Relaxed structures: Cs2PtCl6

In Cs2PtCl6, every Pt atom was replaced by Zr or Pb. Each began in the structure of Cs2PtCl6, and the atoms and the lattice relaxed within its symmetry.

Cs2PtCl6 (Fm-3m), relaxed in r2SCAN (VASP):
{"group": "Fm-3m", "cell": {"a": 10.315}, "sites": [["Cl", "24e", 0, 0, 0.2268], ["Cs", "8c", 0.25, 0.25, 0.25], ["Pt", "4a", 0, 0, 0]]}

Cs2PtCl6 (Fm-3m), relaxed in LAK (VASP):
{"group": "Fm-3m", "cell": {"a": 10.252}, "sites": [["Cl", "24e", 0, 0, 0.2303], ["Cs", "8c", 0.25, 0.25, 0.25], ["Pt", "4a", 0, 0, 0]]}

Cs2ZrCl6 (Fm-3m), relaxed in r2SCAN (VASP):
{"group": "Fm-3m", "cell": {"a": 10.485}, "sites": [["Cl", "24e", 0, 0, 0.2362], ["Cs", "8c", 0.25, 0.25, 0.25], ["Zr", "4a", 0, 0, 0]]}

Cs2ZrCl6 (Fm-3m), relaxed in PBEsol (GPAW):
{"group": "Fm-3m", "cell": {"a": 10.331}, "sites": [["Cl", "24e", 0, 0, 0.2381], ["Cs", "8c", 0.25, 0.25, 0.25], ["Zr", "4a", 0, 0, 0]]}

Cs2ZrCl6 (Fm-3m), relaxed in LAK (VASP):
{"group": "Fm-3m", "cell": {"a": 10.398}, "sites": [["Cl", "24e", 0, 0, 0.2397], ["Cs", "8c", 0.25, 0.25, 0.25], ["Zr", "4a", 0, 0, 0]]}

Cs2PbCl6 (Fm-3m), relaxed in PBEsol (GPAW):
{"group": "Fm-3m", "cell": {"a": 10.4}, "sites": [["Cl", "24e", 0, 0, 0.244], ["Cs", "8c", 0.25, 0.25, 0.25], ["Pb", "4a", 0, 0, 0]]}

Cs2PbCl6 (Fm-3m), relaxed in LAK (VASP):
{"group": "Fm-3m", "cell": {"a": 10.45}, "sites": [["Cl", "24e", 0, 0, 0.2456], ["Cs", "8c", 0.25, 0.25, 0.25], ["Pb", "4a", 0, 0, 0]]}

Cs2PbCl6 (Fm-3m), held on the lattice of Cs2PtCl6, relaxed in r2SCAN (VASP):
{"group": "Fm-3m", "cell": {"a": 10.315}, "sites": [["Cl", "24e", 0, 0, 0.2463], ["Cs", "8c", 0.25, 0.25, 0.25], ["Pb", "4a", 0, 0, 0]]}

Cs2PbCl6 (Fm-3m), held on the lattice of Cs2PtCl6, relaxed in PBEsol (GPAW):
{"group": "Fm-3m", "cell": {"a": 10.18}, "sites": [["Cl", "24e", 0, 0, 0.2486], ["Cs", "8c", 0.25, 0.25, 0.25], ["Pb", "4a", 0, 0, 0]]}

Cs2PbCl6 (Fm-3m), held on the lattice of Cs2PtCl6, relaxed in LAK (VASP):
{"group": "Fm-3m", "cell": {"a": 10.252}, "sites": [["Cl", "24e", 0, 0, 0.2496], ["Cs", "8c", 0.25, 0.25, 0.25], ["Pb", "4a", 0, 0, 0]]}
